Cubic Gd6Cd8Zn15 from first principles

The starting structure is that of Gd6Zn23 (I4/mmm), with the Zn on one of its sites replaced by Cd.

Method
VASP relaxed the atoms and the lattice in PBE+U, with PBE PAW potentials (Zn, Cd, Gd), a 520 eV cutoff, Gaussian smearing of 0.1 eV, U = 6 eV on Gd f and 4×4×4 k-points along the computed cell's own vectors. The spins are collinear and spin–orbit coupling is left out, so no moment has an orbital part. An atom's moment is the part within a sphere round it, so the atoms' moments needn't add up to the cell's. In a test, a search of spin orders like the one below ended with antiparallel spins for three in four known antiferromagnets, and with parallel ones for seven in eight ferromagnets.

Computing times, on virtual CPUs of a shared Intel Xeon server
Method | k-points | Work | Runs | Total CPU time
PBE+U (VASP) | 4×4×4 | 1 cell of 29 atoms, relaxed | 7 | 32 h
A total includes any relaxation, mostly from another method's geometry, and further runs for band edges, spin states, other properties or references, whose cells and meshes can differ.

The PBE+U formation energy is against the pure elements, each relaxed by the same method, and has no fitted corrections. In a test on known compounds, such values lay typically 0.05 eV per atom from measured enthalpies, and over 0.18 in one case of ten. It doesn't show whether the crystal is stable against other compounds.

Structure
The crystal is cubic (Fm-3m). Its 29-atom cell in fractional coordinates:
a, b, c = 9.44, 9.44, 9.44 Å; α, β, γ = 120°, 120°, 90°
Zn 0 0 0
Zn 0 0 0.5
Zn 0.5 0 0
Zn 0 0.5 0.5
Zn 0.5 0.5 0.5
Zn 0 0.5 0
Zn 0.5 0 0.5
Zn 0.1198 0.8802 0.7603
Zn 0.1198 0.3595 0.2397
Zn 0.6405 0.8802 0.7603
Zn 0.1198 0.8802 0.2397
Zn 0.8802 0.1198 0.2397
Zn 0.8802 0.6405 0.7603
Zn 0.3595 0.1198 0.2397
Zn 0.8802 0.1198 0.7603
Cd 0.3333 0.6667 0.3334
Cd 0.3333 0.9998 0.6666
Cd 0.0002 0.6667 0.3334
Cd 0.3333 0.6667 0.6666
Cd 0.6667 0.3333 0.6666
Cd 0.6667 0.0002 0.3334
Cd 0.9998 0.3333 0.6666
Cd 0.6667 0.3333 0.3334
Gd 0.2808 0.7192 0
Gd 0.7192 0.7192 0.4383
Gd 0.2808 0.2808 0
Gd 0.7192 0.2808 0
Gd 0.2808 0.2808 0.5617
Gd 0.7192 0.7192 0

Spin moments in μB, in the same order of atoms:
PBE+U: −0.01 0.00 0.00 0.00 0.00 0.00 0.00 0.00 0.00 0.00 0.00 0.00 0.00 0.00 0.00 0.00 0.00 0.00 0.00 0.00 0.00 0.00 0.00 6.98 6.98 6.98 6.98 6.98 6.98

Results
Property | Method and value
Net spin moment of the 29-atom cell | PBE+U gives 44.64 μB
Formation energy | PBE+U gives −0.200 eV/atom
Volume | PBE+U gives 20.51 Å³ per atom

In PBE+U the state given has parallel spins, and no gap or one of under 0.1 eV. Its spins started with sizes of 7 μB on Gd. The crystal was first relaxed from a start with parallel spins, and two other patterns of signs were then tried at that geometry. The first state is the one given. The nearest other had antiparallel spins that don't cancel, with a net moment of 29.92 μB for this cell, and lay 2 meV per atom of Gd above it. So small a difference leaves the true order open. The relaxation kept the symmetry of the atoms and their starting spins. Any distortions of under 0.02 Å were then averaged out. The crystal started in the space group I4/mmm and ended in Fm-3m.